Relaxed structures: In2PbP2

A uniaxial stress strained In2PbP2 along [100]. Positive strain is tensile. The atoms and the rest of the lattice relaxed, so that the only stress is the imposed one.

In2PbP2 (Cmcm), relaxed in PBEsol (Quantum ESPRESSO):
{"group": "Cmcm", "cell": {"a": 3.225, "b": 13.35, "c": 11.267}, "sites": [["In", "4a", 0, 0, 0], ["In", "4c", 0, 0.3062, 0.75], ["P", "8f", 0, 0.2096, 0.5459], ["Pb", "4c", 0, 0.4703, 0.25]]}

In2PbP2 (Cmcm), -1.6% uniaxial strain along [100], relaxed in PBEsol (Quantum ESPRESSO):
{"group": "Cmcm", "cell": {"a": 3.173, "b": 13.326, "c": 11.339}, "sites": [["In", "4a", 0, 0, 0], ["In", "4c", 0, 0.3053, 0.75], ["P", "8f", 0, 0.2095, 0.5462], ["Pb", "4c", 0, 0.4706, 0.25]]}

In2PbP2 (Cmcm), -0.8% uniaxial strain along [100], relaxed in PBEsol (Quantum ESPRESSO):
{"group": "Cmcm", "cell": {"a": 3.199, "b": 13.342, "c": 11.299}, "sites": [["In", "4a", 0, 0, 0], ["In", "4c", 0, 0.3057, 0.75], ["P", "8f", 0, 0.2095, 0.546], ["Pb", "4c", 0, 0.4706, 0.25]]}

In2PbP2 (Cmcm), +0.8% uniaxial strain along [100], relaxed in PBEsol (Quantum ESPRESSO):
{"group": "Cmcm", "cell": {"a": 3.251, "b": 13.358, "c": 11.231}, "sites": [["In", "4a", 0, 0, 0], ["In", "4c", 0, 0.3069, 0.75], ["P", "8f", 0, 0.2097, 0.5458], ["Pb", "4c", 0, 0.4696, 0.25]]}

In2PbP2 (Cmcm), +1.6% uniaxial strain along [100], relaxed in PBEsol (Quantum ESPRESSO):
{"group": "Cmcm", "cell": {"a": 3.277, "b": 13.352, "c": 11.205}, "sites": [["In", "4a", 0, 0, 0], ["In", "4c", 0, 0.3073, 0.75], ["P", "8f", 0, 0.2097, 0.5457], ["Pb", "4c", 0, 0.4692, 0.25]]}

In2PbP2 (Cmcm), +1.6% uniaxial strain along [100], other dimensions held, relaxed in PBEsol (Quantum ESPRESSO):
{"group": "Cmcm", "cell": {"a": 3.277, "b": 13.351, "c": 11.269}, "sites": [["In", "4a", 0, 0, 0], ["In", "4c", 0, 0.3062, 0.75], ["P", "8f", 0, 0.2098, 0.5455], ["Pb", "4c", 0, 0.4701, 0.25]]}
